Relaxed structures: MgTi2O5

In MgTi2O5, a fraction x of the Ti atoms was replaced by Zr. Every composition used one cell of 16 atoms with 4 of these sites, and the atoms and the lattice relaxed.

MgTi2O5 (Cmcm), relaxed in mBEEF (VASP):
{"group": "Cmcm", "cell": {"a": 3.724, "b": 9.698, "c": 10.025}, "sites": [["Mg", "4c", 0, 0.1956, 0.75], ["O", "4c", 0, 0.2171, 0.25], ["O", "8f", 0, 0.0462, 0.6128], ["O", "8f", 0, 0.3138, 0.5624], ["Ti", "8f", 0, 0.1328, 0.0673]]}

Mg2ZrTi3O10 (Cm), relaxed in PBEsol (our DFT code):
{"group": "Cm", "cell": {"a": 9.881, "b": 3.794, "c": 10.09, "beta": 91.11}, "sites": [["Mg", "2a", 0.1964, 0, 0.7537], ["Mg", "2a", 0.3079, 0.5, 0.2402], ["O", "2a", 0.0408, 0, 0.6199], ["O", "2a", 0.0442, 0, 0.886], ["O", "2a", 0.1889, 0.5, 0.0564], ["O", "2a", 0.1933, 0.5, 0.4392], ["O", "2a", 0.2212, 0, 0.2402], ["O", "2a", 0.2811, 0.5, 0.7543], ["O", "2a", 0.313, 0, 0.5733], ["O", "2a", 0.3147, 0, 0.9387], ["O", "2a", 0.4384, 0.5, 0.3919], ["O", "2a", 0.4594, 0.5, 0.1107], ["Ti", "2a", 0.1352, 0, 0.0604], ["Ti", "2a", 0.3656, 0.5, 0.5719], ["Ti", "2a", 0.3669, 0.5, 0.9324], ["Zr", "2a", 0.1329, 0, 0.4309]]}

Mg2ZrTi3O10 (Cm), relaxed in r2SCAN (our DFT code):
{"group": "Cm", "cell": {"a": 9.894, "b": 3.801, "c": 10.111, "beta": 91.16}, "sites": [["Mg", "2a", 0.1955, 0, 0.7536], ["Mg", "2a", 0.309, 0.5, 0.2399], ["O", "2a", 0.0406, 0, 0.6199], ["O", "2a", 0.0444, 0, 0.8862], ["O", "2a", 0.1895, 0.5, 0.0569], ["O", "2a", 0.1925, 0.5, 0.4392], ["O", "2a", 0.2227, 0, 0.2399], ["O", "2a", 0.2797, 0.5, 0.7544], ["O", "2a", 0.3129, 0, 0.5739], ["O", "2a", 0.3149, 0, 0.9379], ["O", "2a", 0.4378, 0.5, 0.3919], ["O", "2a", 0.4598, 0.5, 0.1109], ["Ti", "2a", 0.1356, 0, 0.0609], ["Ti", "2a", 0.3655, 0.5, 0.5725], ["Ti", "2a", 0.3671, 0.5, 0.9317], ["Zr", "2a", 0.1325, 0, 0.4302]]}

MgZrTiO5 (Cmc21), relaxed in PBEsol (our DFT code):
{"group": "Cmc2_1", "cell": {"a": 3.864, "b": 10.041, "c": 10.17}, "sites": [["Mg", "4a", 0, 0.1917, 0.7548], ["O", "4a", 0, 0.035, 0.8819], ["O", "4a", 0, 0.0595, 0.6086], ["O", "4a", 0, 0.2254, 0.2564], ["O", "4a", 0, 0.3088, 0.5626], ["O", "4a", 0, 0.3099, 0.9328], ["Ti", "4a", 0, 0.1368, 0.4336], ["Zr", "4a", 0, 0.1333, 0.0694]]}

MgZrTiO5 (Cmc21), relaxed in LDA (VASP):
{"group": "Cmc2_1", "cell": {"a": 3.837, "b": 9.972, "c": 10.064}, "sites": [["Mg", "4a", 0, 0.1917, 0.7548], ["O", "4a", 0, 0.0355, 0.8813], ["O", "4a", 0, 0.0599, 0.6091], ["O", "4a", 0, 0.2272, 0.2567], ["O", "4a", 0, 0.3075, 0.5633], ["O", "4a", 0, 0.3098, 0.9321], ["Ti", "4a", 0, 0.1375, 0.4334], ["Zr", "4a", 0, 0.1334, 0.0694]]}

MgZrTiO5 (Cmc21), relaxed in mBEEF (VASP):
{"group": "Cmc2_1", "cell": {"a": 3.863, "b": 10.043, "c": 10.198}, "sites": [["Mg", "4a", 0, 0.1901, 0.7553], ["O", "4a", 0, 0.0339, 0.8818], ["O", "4a", 0, 0.06, 0.6083], ["O", "4a", 0, 0.2269, 0.2564], ["O", "4a", 0, 0.3091, 0.9318], ["O", "4a", 0, 0.3097, 0.5627], ["Ti", "4a", 0, 0.1374, 0.433], ["Zr", "4a", 0, 0.1324, 0.0708]]}

MgZrTiO5 (Cmc21), relaxed in r2SCAN+D3(BJ)-ATM (our DFT code):
{"group": "Cmc2_1", "cell": {"a": 3.866, "b": 10.038, "c": 10.161}, "sites": [["Mg", "4a", 0, 0.1909, 0.7549], ["O", "4a", 0, 0.0344, 0.8813], ["O", "4a", 0, 0.0604, 0.6086], ["O", "4a", 0, 0.2274, 0.2566], ["O", "4a", 0, 0.3095, 0.9323], ["O", "4a", 0, 0.3097, 0.5632], ["Ti", "4a", 0, 0.1374, 0.433], ["Zr", "4a", 0, 0.1326, 0.0701]]}

Mg2Zr3TiO10 (Cm), relaxed in PBEsol (our DFT code):
{"group": "Cm", "cell": {"a": 10.196, "b": 3.916, "c": 10.305, "beta": 91.09}, "sites": [["Mg", "2a", 0.1871, 0, 0.2535], ["Mg", "2a", 0.3087, 0.5, 0.743], ["O", "2a", 0.0504, 0, 0.1126], ["O", "2a", 0.0541, 0, 0.3941], ["O", "2a", 0.1896, 0.5, 0.5673], ["O", "2a", 0.1923, 0.5, 0.9257], ["O", "2a", 0.2271, 0, 0.7401], ["O", "2a", 0.2723, 0.5, 0.2533], ["O", "2a", 0.3032, 0, 0.068], ["O", "2a", 0.3062, 0, 0.4416], ["O", "2a", 0.4458, 0.5, 0.884], ["O", "2a", 0.4671, 0.5, 0.6192], ["Ti", "2a", 0.136, 0, 0.567], ["Zr", "2a", 0.1339, 0, 0.9245], ["Zr", "2a", 0.3625, 0.5, 0.0685], ["Zr", "2a", 0.3638, 0.5, 0.4377]]}

Mg2Zr3TiO10 (Cm), relaxed in r2SCAN (our DFT code):
{"group": "Cm", "cell": {"a": 10.217, "b": 3.927, "c": 10.329, "beta": 91.15}, "sites": [["Mg", "2a", 0.1862, 0, 0.2536], ["Mg", "2a", 0.3095, 0.5, 0.7429], ["O", "2a", 0.0502, 0, 0.1128], ["O", "2a", 0.0544, 0, 0.3942], ["O", "2a", 0.1901, 0.5, 0.5678], ["O", "2a", 0.1916, 0.5, 0.9251], ["O", "2a", 0.2284, 0, 0.7398], ["O", "2a", 0.2711, 0.5, 0.2534], ["O", "2a", 0.3031, 0, 0.0681], ["O", "2a", 0.3065, 0, 0.4412], ["O", "2a", 0.4452, 0.5, 0.884], ["O", "2a", 0.4676, 0.5, 0.6194], ["Ti", "2a", 0.1364, 0, 0.5675], ["Zr", "2a", 0.1334, 0, 0.9238], ["Zr", "2a", 0.3623, 0.5, 0.069], ["Zr", "2a", 0.364, 0.5, 0.4373]]}

MgZr2O5 (Cmcm), relaxed in HSE06 (our DFT code):
{"group": "Cmcm", "cell": {"a": 3.966, "b": 10.352, "c": 10.445}, "sites": [["Mg", "4c", 0, 0.1843, 0.75], ["O", "4c", 0, 0.2295, 0.25], ["O", "8f", 0, 0.0483, 0.6132], ["O", "8f", 0, 0.3048, 0.5682], ["Zr", "8f", 0, 0.137, 0.0688]]}

MgZr2O5 (Cmcm), relaxed in mBEEF (VASP):
{"group": "Cmcm", "cell": {"a": 3.961, "b": 10.362, "c": 10.468}, "sites": [["Mg", "4c", 0, 0.1846, 0.75], ["O", "4c", 0, 0.2309, 0.25], ["O", "8f", 0, 0.0482, 0.6135], ["O", "8f", 0, 0.3047, 0.5696], ["Zr", "8f", 0, 0.1365, 0.0697]]}

MgZr2O5 (Cmcm), relaxed in r2SCAN+D3(BJ)-ATM (our DFT code):
{"group": "Cmcm", "cell": {"a": 3.968, "b": 10.357, "c": 10.43}, "sites": [["Mg", "4c", 0, 0.1853, 0.75], ["O", "4c", 0, 0.2316, 0.25], ["O", "8f", 0, 0.0487, 0.614], ["O", "8f", 0, 0.3049, 0.5692], ["Zr", "8f", 0, 0.1369, 0.0692]]}

MgZr2O5 (Cmcm), relaxed in LDA (CP2K):
{"group": "Cmcm", "cell": {"a": 3.924, "b": 10.319, "c": 10.378}, "sites": [["Mg", "4c", 0, 0.1853, 0.75], ["O", "4c", 0, 0.2287, 0.25], ["O", "8f", 0, 0.0485, 0.613], ["O", "8f", 0, 0.3034, 0.5683], ["Zr", "8f", 0, 0.1368, 0.0686]]}
